Relaxed structures: SrY2F8

In SrY2F8, one F atom in 24 was replaced by O, S or Cl. All runs used one cell of 33 atoms, in which the atoms and the lattice relaxed.

SrY2F8 (P4/mmm), relaxed in HSE06:
{"group": "P4/mmm", "cell": {"a": 5.393, "c": 5.875}, "sites": [["F", "8r", 0.2438, 0.2438, 0.2858], ["Sr", "1a", 0, 0, 0], ["Y", "2e", 0, 0.5, 0.5]]}

SrY2F8 (P4/mmm), relaxed in r2SCAN+rVV10:
{"group": "P4/mmm", "cell": {"a": 5.364, "c": 5.817}, "sites": [["F", "8r", 0.245, 0.245, 0.2831], ["Sr", "1a", 0, 0, 0], ["Y", "2e", 0, 0.5, 0.5]]}

O substituting for F in SrY2F8 (P4/mmm), 1 in 24, spin-polarized, relaxed in HSE06:
33
Lattice="5.3964 -5.3964 0 -5.4059 -0.0095 -5.9057 5.3892 5.3892 -5.8815" pbc="T T T"
F 4.038 -1.358 -10.094
F 1.331 1.331 -10.099
F 4.12 1.254 -10.07
F 1.254 4.12 -10.07
Y 2.688 -0.015 -8.829
Y -0.015 2.688 -8.829
F 1.316 -1.348 -7.577
F 4.086 -1.31 -7.571
F -1.348 1.316 -7.577
F 1.282 1.282 -7.58
F 4.045 1.321 -7.561
F 6.667 1.27 -7.588
F 1.321 4.045 -7.561
F 4.082 4.082 -7.571
Sr -0.014 -0.014 -5.899
Sr 5.392 -0.005 -5.885
O 1.352 -4.044 -4.3
F 4.092 -4.093 -4.206
F -1.34 -1.34 -4.217
F 1.303 -1.304 -4.206
F 4.061 -1.335 -4.214
F 6.691 -1.295 -4.19
F 1.323 1.323 -4.222
F 4.102 1.294 -4.19
Y -0.006 -2.693 -2.949
Y 5.396 -2.699 -2.95
Y -2.693 -0.006 -2.949
Y 2.698 0 -2.95
F 4.059 -4.067 -1.687
F 1.329 -1.337 -1.687
F 4.094 -1.302 -1.695
F 1.294 1.294 -1.71
Sr -0.015 -0.015 -0.031

O substituting for F in SrY2F8 (P4/mmm), 1 in 24, spin-polarized, relaxed in PBEsol:
33
Lattice="5.3514 -5.3514 0 -5.3642 -0.0127 -5.8536 5.3584 5.3584 -5.8365" pbc="T T T"
F 4.016 -1.335 -10.018
F 1.327 1.327 -10.022
F 4.09 1.263 -10.002
F 1.263 4.09 -10.002
Y 2.672 -0.01 -8.754
Y -0.01 2.672 -8.754
F 1.304 -1.332 -7.508
F 4.046 -1.306 -7.492
F -1.332 1.304 -7.508
F 1.285 1.285 -7.501
F 4.024 1.314 -7.495
F 6.639 1.287 -7.492
F 1.314 4.024 -7.495
F 4.052 4.052 -7.49
Sr -0.018 -0.018 -5.851
Sr 5.356 0.004 -5.837
O 1.33 -4.021 -4.248
F 4.034 -4.04 -4.192
F -1.325 -1.325 -4.184
F 1.312 -1.318 -4.192
F 4.037 -1.314 -4.193
F 6.655 -1.289 -4.172
F 1.303 1.303 -4.201
F 4.062 1.303 -4.172
Y 2.676 -5.353 -2.92
Y -0.001 -2.676 -2.92
Y 5.354 -2.672 -2.93
Y 2.68 0.003 -2.93
F 4.033 -4.028 -1.67
F 1.323 -1.318 -1.67
F 4.052 -1.299 -1.673
F 1.301 1.301 -1.688
Sr -0.007 -0.007 -0.033

O substituting for F in SrY2F8 (P4/mmm), 1 in 24, spin-polarized, relaxed in r2SCAN:
33
Lattice="5.3833 -5.3833 0 -5.3954 -0.0121 -5.8866 5.3809 5.3809 -5.8622" pbc="T T T"
F 4.023 -1.361 -10.071
F 1.337 1.337 -10.076
F 4.117 1.251 -10.042
F 1.251 4.117 -10.042
Y 2.683 -0.015 -8.798
Y -0.015 2.683 -8.798
F 6.656 1.273 -7.554
F 1.318 -1.351 -7.542
F 4.076 -1.307 -7.538
F -1.351 1.318 -7.542
F 1.28 1.28 -7.548
F 4.032 1.325 -7.527
F 1.325 4.032 -7.527
F 4.074 4.074 -7.541
Sr -0.016 -0.016 -5.879
Sr 5.382 -0.002 -5.865
O 1.355 -4.028 -4.297
F 4.079 -4.08 -4.2
F -1.345 -1.345 -4.214
F 1.303 -1.304 -4.2
F 4.048 -1.335 -4.211
F 6.679 -1.289 -4.182
F 1.324 1.324 -4.218
F 4.094 1.295 -4.182
Y -0.005 -2.689 -2.941
Y 5.384 -2.691 -2.94
Y -2.689 -0.005 -2.941
Y 2.692 0.001 -2.94
F 4.043 -4.05 -1.673
F 1.333 -1.34 -1.673
F 4.084 -1.299 -1.683
F 1.292 1.292 -1.698
Sr -0.016 -0.016 -0.033

O substituting for F in SrY2F8 (P4/mmm), 1 in 24, spin-polarized, relaxed in r2SCAN+rVV10:
33
Lattice="5.3632 -5.3632 0 -5.3762 -0.0129 -5.8495 5.3611 5.3611 -5.8239" pbc="T T T"
F 4.002 -1.361 -10.015
F 4.1 1.246 -9.983
F 1.337 1.337 -10.02
F 1.246 4.1 -9.983
Y 2.672 -0.015 -8.741
Y -0.015 2.672 -8.741
F 1.317 -1.352 -7.485
F 4.059 -1.304 -7.484
F -1.352 1.317 -7.485
F 1.276 1.276 -7.494
F 4.013 1.325 -7.47
F 6.633 1.27 -7.5
F 1.325 4.013 -7.47
F 4.057 4.057 -7.487
Sr 5.344 5.344 -5.857
Sr -0.017 -0.017 -5.841
Sr 5.362 -0.001 -5.826
O 1.355 -4.008 -4.281
F 4.063 -4.064 -4.179
F -1.346 -1.346 -4.197
F 1.3 -1.3 -4.179
F 4.028 -1.335 -4.192
F 6.655 -1.285 -4.159
F 1.324 1.324 -4.2
F 4.078 1.292 -4.159
Y -0.005 -2.68 -2.923
Y 5.364 -2.681 -2.921
Y -2.68 -0.005 -2.923
Y 2.682 0.001 -2.921
F 4.022 -4.03 -1.654
F 1.333 -1.341 -1.654
F 4.068 -1.295 -1.666
F 1.288 1.288 -1.682

S substituting for F in SrY2F8 (P4/mmm), 1 in 24, spin-polarized, relaxed in HSE06:
33
Lattice="5.4113 -5.4113 0 -5.5269 -0.1156 -6.1285 5.2733 5.2733 -5.7889" pbc="T T T"
F 3.744 -1.667 -10.191
F 4.125 0.937 -10.088
F 1.35 1.35 -10.124
F 0.937 4.125 -10.088
Y 2.513 -0.177 -8.925
Y -0.177 2.513 -8.925
Y 5.184 2.546 -8.833
Y 2.546 5.184 -8.833
F 1.207 -1.612 -7.735
F 3.992 -1.419 -7.676
F 1.029 1.029 -7.654
F 6.402 0.991 -7.743
F -1.612 1.207 -7.735
F 3.794 1.209 -7.591
F 1.209 3.794 -7.591
F 3.941 3.941 -7.584
Sr -0.255 -0.255 -6.08
Sr 5.214 -0.197 -5.945
Sr 5.126 5.126 -5.861
S 1.653 -3.758 -4.959
F -1.557 -1.557 -4.331
F 3.87 -1.541 -4.253
F 1.047 -1.039 -4.168
F -1.039 1.047 -4.168
F 6.51 -1.158 -4.113
F 4.253 1.099 -4.113
F 1.563 1.563 -4.136
Y 5.384 -2.779 -2.954
Y 2.632 -0.027 -2.954
F 1.08 1.08 -1.765
F 3.883 -4.108 -1.703
F 1.303 -1.529 -1.703
F 4.101 -1.31 -1.735

S substituting for F in SrY2F8 (P4/mmm), 1 in 24, spin-polarized, relaxed in PBEsol:
33
Lattice="5.3668 -5.3668 0 -5.4895 -0.1227 -6.0883 5.2299 5.2299 -5.737" pbc="T T T"
F 3.697 -1.67 -10.123
F 1.35 1.35 -10.052
F 4.099 0.922 -10.015
F 0.922 4.099 -10.015
Y 2.485 -0.182 -8.857
Y -0.182 2.485 -8.857
Y 5.142 2.521 -8.76
Y 2.521 5.142 -8.76
F 1.189 -1.612 -7.668
F 6.354 0.987 -7.656
F -1.612 1.189 -7.668
F 3.944 -1.423 -7.609
F 1.016 1.016 -7.586
F 3.752 1.193 -7.522
F 1.193 3.752 -7.522
F 3.903 3.903 -7.507
Sr -0.272 -0.272 -6.045
Sr 5.158 -0.208 -5.907
Sr 5.089 5.089 -5.811
S 1.64 -3.727 -4.919
F -1.561 -1.561 -4.308
F 3.82 -1.547 -4.236
F 6.451 -1.139 -4.084
F 1.031 -1.031 -4.148
F -1.031 1.031 -4.148
F 4.227 1.084 -4.084
F 1.558 1.558 -4.115
Y 5.338 -2.757 -2.935
Y 2.61 -0.029 -2.935
F 3.853 -4.068 -1.685
F 1.299 -1.514 -1.685
F 4.059 -1.307 -1.72
F 1.082 1.082 -1.74

S substituting for F in SrY2F8 (P4/mmm), 1 in 24, spin-polarized, relaxed in r2SCAN:
33
Lattice="5.3933 -5.3933 0 -5.5118 -0.1185 -6.1213 5.2532 5.2532 -5.7739" pbc="T T T"
F 3.709 -1.685 -10.182
F 4.126 0.916 -10.065
F 1.361 1.361 -10.12
F 0.916 4.126 -10.065
Y 2.501 -0.18 -8.908
Y -0.18 2.501 -8.908
Y 5.165 2.533 -8.821
Y 2.533 5.165 -8.821
F 1.209 -1.624 -7.709
F 3.98 -1.413 -7.662
F 6.37 0.977 -7.732
F -1.624 1.209 -7.709
F 1.016 1.016 -7.645
F 3.765 1.213 -7.565
F 1.213 3.765 -7.565
F 3.931 3.931 -7.574
Sr -0.264 -0.264 -6.072
Sr 5.195 -0.198 -5.936
Sr 5.103 5.103 -5.846
S 1.67 -3.723 -4.976
F -1.576 -1.576 -4.341
F 3.835 -1.559 -4.258
F 6.473 -1.14 -4.096
F 1.02 -1.018 -4.148
F -1.018 1.02 -4.148
F 4.253 1.08 -4.096
F 1.575 1.575 -4.137
Y 5.364 -2.77 -2.946
Y 2.623 -0.029 -2.946
F 1.066 1.066 -1.764
F 3.855 -4.08 -1.688
F 1.313 -1.538 -1.688
F 4.091 -1.303 -1.736

S substituting for F in SrY2F8 (P4/mmm), 1 in 24, spin-polarized, relaxed in r2SCAN+rVV10:
33
Lattice="5.3717 -5.3717 0 -5.4871 -0.1154 -6.0799 5.235 5.235 -5.7421" pbc="T T T"
F 3.69 -1.681 -10.129
F 1.357 1.357 -10.081
F 4.117 0.914 -10.004
F 0.914 4.117 -10.004
Y 2.496 -0.175 -8.852
Y -0.175 2.496 -8.852
Y 5.15 2.527 -8.771
Y 2.527 5.15 -8.771
F 6.35 0.978 -7.686
F 1.214 -1.616 -7.647
F 3.968 -1.403 -7.612
F 1.021 1.021 -7.601
F -1.616 1.214 -7.647
F 3.75 1.217 -7.508
F 1.217 3.75 -7.508
F 3.917 3.917 -7.529
Sr -0.255 -0.255 -6.031
Sr 5.185 -0.187 -5.898
Sr 5.084 5.084 -5.814
S 1.678 -3.693 -4.962
F -1.576 -1.576 -4.325
F 3.814 -1.557 -4.242
F 6.45 -1.137 -4.071
F 1.012 -1.011 -4.115
F -1.011 1.012 -4.115
F 4.235 1.078 -4.071
F 1.567 1.567 -4.134
Y 5.343 -2.756 -2.928
Y 2.615 -0.028 -2.928
F 1.063 1.063 -1.757
F 3.836 -4.057 -1.662
F 1.315 -1.536 -1.662
F 4.075 -1.296 -1.723

Cl substituting for F in SrY2F8 (P4/mmm), 1 in 24, relaxed in HSE06:
33
Lattice="5.4348 -5.4348 0 -5.4734 -0.0387 -5.9961 5.3382 5.3382 -5.836" pbc="T T T"
F 3.896 -1.539 -10.12
F 4.127 1.083 -10.053
F 1.328 1.328 -10.129
F 1.083 4.127 -10.053
Y 2.618 -0.099 -8.853
Y -0.099 2.618 -8.853
Y 5.268 2.631 -8.831
Y 2.631 5.268 -8.831
F 6.521 1.086 -7.783
F 1.303 -1.487 -7.61
F 4.096 -1.339 -7.611
F 1.164 1.164 -7.623
F -1.487 1.303 -7.61
F 4.017 4.017 -7.597
F 3.926 1.291 -7.543
F 1.291 3.926 -7.543
Sr -0.089 -0.089 -5.967
Sr 5.352 -0.083 -5.885
Sr 5.229 5.229 -5.873
Cl 1.699 -3.735 -4.849
F -1.488 -1.488 -4.292
F 3.981 -1.454 -4.206
F 1.481 1.481 -4.191
F 6.616 -1.244 -4.13
F 1.103 -1.081 -4.109
F -1.081 1.103 -4.109
F 4.191 1.181 -4.13
Y 5.417 -2.764 -2.928
Y 2.671 -0.018 -2.928
F 3.947 -4.116 -1.653
F 1.319 -1.488 -1.653
F 4.138 -1.296 -1.694
F 1.147 1.147 -1.748

Cl substituting for F in SrY2F8 (P4/mmm), 1 in 24, relaxed in PBEsol:
33
Lattice="5.3965 -5.3965 0 -5.4339 -0.0374 -5.9399 5.3044 5.3044 -5.7864" pbc="T T T"
F 1.32 1.32 -10.052
F 3.869 -1.528 -10.039
F 4.098 1.084 -9.976
F 1.084 4.098 -9.976
Y 2.604 -0.095 -8.773
Y -0.095 2.604 -8.773
Y 5.236 2.616 -8.756
Y 2.616 5.236 -8.756
F 6.485 1.088 -7.699
F 1.299 -1.476 -7.527
F 4.063 -1.333 -7.533
F 1.168 1.168 -7.547
F -1.476 1.299 -7.527
F 3.9 1.285 -7.467
F 1.285 3.9 -7.467
F 3.985 3.985 -7.52
Sr -0.083 -0.083 -5.915
Sr 5.319 -0.078 -5.833
Sr 5.198 5.198 -5.824
Cl 1.692 -3.704 -4.806
F -1.48 -1.48 -4.267
F 3.951 -1.446 -4.179
F 1.468 1.468 -4.168
F 6.576 -1.241 -4.102
F 1.099 -1.078 -4.08
F -1.078 1.099 -4.08
F 4.155 1.18 -4.102
Y 5.379 -2.742 -2.901
Y 2.655 -0.017 -2.901
F 4.105 -1.292 -1.67
F 1.15 1.15 -1.72
F 3.923 -4.081 -1.629
F 1.315 -1.474 -1.629

Cl substituting for F in SrY2F8 (P4/mmm), 1 in 24, relaxed in r2SCAN:
33
Lattice="5.4205 -5.4205 0 -5.461 -0.0405 -5.9814 5.3251 5.3251 -5.819" pbc="T T T"
F 3.869 -1.551 -10.101
F 1.337 1.337 -10.116
F 4.127 1.069 -10.027
F 1.069 4.127 -10.027
Y 2.611 -0.1 -8.826
Y -0.1 2.611 -8.826
Y 5.255 2.624 -8.813
Y 2.624 5.255 -8.813
F 6.495 1.075 -7.768
F 1.309 -1.497 -7.574
F 4.091 -1.33 -7.588
F 1.157 1.157 -7.604
F -1.497 1.309 -7.574
F 4.01 4.01 -7.582
F 3.905 1.299 -7.511
F 1.299 3.905 -7.511
Sr -0.089 -0.089 -5.952
Sr 5.344 -0.076 -5.87
Sr 5.212 5.212 -5.858
Cl 1.713 -3.708 -4.861
F -1.5 -1.5 -4.302
F 3.96 -1.461 -4.205
F 1.488 1.488 -4.194
F 6.592 -1.232 -4.113
F 1.085 -1.067 -4.088
F -1.067 1.085 -4.088
F 4.189 1.172 -4.113
Y 5.402 -2.755 -2.917
Y 2.666 -0.019 -2.917
F 4.132 -1.289 -1.688
F 1.135 1.135 -1.746
F 3.922 -4.092 -1.637
F 1.329 -1.499 -1.637

Cl substituting for F in SrY2F8 (P4/mmm), 1 in 24, relaxed in r2SCAN+rVV10:
33
Lattice="5.3986 -5.3986 0 -5.4399 -0.0413 -5.9439 5.3031 5.3031 -5.7804" pbc="T T T"
F 1.34 1.34 -10.063
F 3.842 -1.556 -10.045
F 4.116 1.059 -9.964
F 1.059 4.116 -9.964
Y 2.601 -0.1 -8.768
Y -0.1 2.601 -8.768
Y 5.234 2.612 -8.757
Y 2.612 5.234 -8.757
F 6.464 1.065 -7.717
F 1.15 1.15 -7.554
F 1.311 -1.502 -7.514
F 4.076 -1.323 -7.534
F -1.502 1.311 -7.514
F 3.88 1.301 -7.451
F 1.301 3.88 -7.451
F 3.995 3.995 -7.53
Sr -0.09 -0.09 -5.915
Sr 5.325 -0.073 -5.832
Sr 5.191 5.191 -5.82
Cl 1.717 -3.682 -4.844
F -1.505 -1.505 -4.287
F 3.935 -1.463 -4.189
F 1.488 1.488 -4.182
F 6.563 -1.223 -4.087
F 1.073 -1.057 -4.059
F -1.057 1.073 -4.059
F 4.176 1.164 -4.087
Y 5.379 -2.743 -2.898
Y 2.656 -0.019 -2.898
F 4.117 -1.281 -1.674
F 1.124 1.124 -1.736
F 3.896 -4.066 -1.614
F 1.333 -1.503 -1.614
